Computed properties of AuGaS2 (P3m1)

AuGaS2 was modelled from AuInS2 (P3m1; itself made from MgSe by substitution) by replacing In by Ga.

Method
Structure relaxed by PBEsol in the program GPAW. Relaxed separately: the machine-learned potential PET-MAD-S 1.6.

Computing times, on virtual CPUs of a shared server
Method | k-points | One run
PBEsol (GPAW) | 11×11×6 | 97 s on 2 CPUs
r2SCAN (VASP) | 11×11×6 | not given
PET-MAD-S 1.6 | n/a | under 1 s on 1 CPU
One run is the wall time to compute the 4-atom cell from scratch, at fixed geometry with those k-points, plus any analysis of its bands, orbitals and charges, which differs between methods.

A machine-learned potential finds that this structure, once disturbed, distorts and gains at least 52 meV per atom. The density of states is a broadened average over interpolated bands, and can be 20% or more from the value at the Fermi level itself. The formation energy's elemental references include the S8 molecule. The Fermi velocity is from interpolated bands, which at times puts it 10 to 20% too low.

Properties
Property | Method and value
Formation energy (eV/atom) | PBEsol gives −0.241, PET-MAD-S 1.6 gives −0.321
Volume per atom (Å³) | PBEsol gives 21.57, PET-MAD-S 1.6 gives 21.45
Density of states at E_F (states/eV per atom) | PBEsol gives 0.19
Mean Fermi velocity (10⁵ m/s) | PBEsol gives 2.3

It has no band gap in PBEsol, and the states at the Fermi level are mainly S p and Au d. In VASP, PBEsol gives a volume per atom of 21.09 Å³.

Stability
At 0 K, PET-MAD-S 1.6 finds it unstable, with imaginary vibration at the zone centre (down to 44i cm⁻¹).

Structure
The crystal is trigonal (P3m1). Its primitive cell in extended XYZ format, in Å:
4
Lattice="3.8922 0 0 -1.9461 3.3707 0 0 0 6.5768" pbc="T T T"
S 0 0 5.735
S 1.946 1.124 2.326
Ga 1.946 1.124 0.1
Au 0 0 3.348